Zr3PbO8 (P-43m)

Zr3PbO8 was built from Zr3SnO8 (P-43m) by replacing Sn by Pb.

Our DFT code relaxed the cell in r2SCAN, with our DFT code's soft PAW datasets, plane waves to 500 eV, Gaussian smearing of 0.02 eV. That geometry also served for G0W0@LDA (ABINIT). A copy was also relaxed with PBEsol (our DFT code).

Computing times, on virtual CPUs of a shared AMD EPYC server
Method | k-points | One run
r2SCAN (our DFT code) | 5×5×5 | 18 s on 1 CPU
r2SCAN (VASP) | 5×5×5 | not given
PBEsol (our DFT code) | 5×5×5 | 10 s on 1 CPU
MVS (VASP) | 5×5×5 | not given
mBJ (VASP) | 5×5×5 | not given
PBE0 (VASP) | 3×3×3 | not given
HSE06 (VASP) | 3×3×3 | not given
G0W0@LDA (ABINIT) | 2×2×2 | not given
evGW0@r2SCAN (VASP) | 2×2×2 | not given
G0W0+BSE (VASP) | 4×4×4 | not given
One run is the wall time to compute the 12-atom cell from scratch, at fixed geometry with those k-points, plus any analysis of its bands, orbitals and charges, which differs between methods. The time of a method with +BSE in its name includes its semilocal bands and screening, but not the run whose gap it borrows.

A machine-learned potential finds that this structure, once disturbed, distorts and gains at least 13 meV per atom. The G0W0@LDA gap is rough, as its k-mesh is coarse. Spin-orbit coupling is left out of the properties listed below, though the crystal holds Pb.

The crystal is cubic (P-43m). Its primitive cell in fractional coordinates:
a, b, c = 5.174, 5.174, 5.174 Å; α, β, γ = 90°, 90°, 90°
O 0.2305 0.2305 0.2305
O 0.2305 0.7695 0.7695
O 0.7695 0.7695 0.2305
O 0.7695 0.2305 0.7695
O 0.7132 0.7132 0.7132
O 0.7132 0.2868 0.2868
O 0.2868 0.2868 0.7132
O 0.2868 0.7132 0.2868
Zr 0 0.5 0.5
Zr 0.5 0 0.5
Zr 0.5 0.5 0
Pb 0 0 0

Band gap (eV): r2SCAN gives 2.93, G0W0@LDA gives 3.69, PBEsol gives 2.43
Formation energy (eV/atom): r2SCAN gives −3.002, PBEsol gives −2.818
Volume per atom (Å³): r2SCAN gives 11.54, PBEsol gives 11.41
Mean static permittivity: PBEsol gives 34.9

In r2SCAN the gap is direct; the valence edge is mainly O p; the conduction edge is mainly O p and Pb s. The self-consistent evGW0@r2SCAN in the program VASP gives a band gap of 3.76 eV. PBE0 typically makes a semiconductor's gap 0.5 eV too wide. The hybrid PBE0 in the program VASP disagrees on the band gap, giving 4.65 eV. Excitons were added by the Bethe-Salpeter equation (G0W0+BSE, in VASP), on r2SCAN bands moved rigidly to the gap of G0W0@LDA. The equation's k-mesh and limited bands can put its refractive index 5% off, or 10% near the absorption edge. Too narrow a borrowed gap puts the excitons too low by as much, and an index too high. In G0W0+BSE, the mean refractive index at 589 nm is 2.51.

At 0 K, PBEsol finds it unstable against strain, though local-orbital PBEsol in the program CP2K finds no imaginary vibration at the zone centre.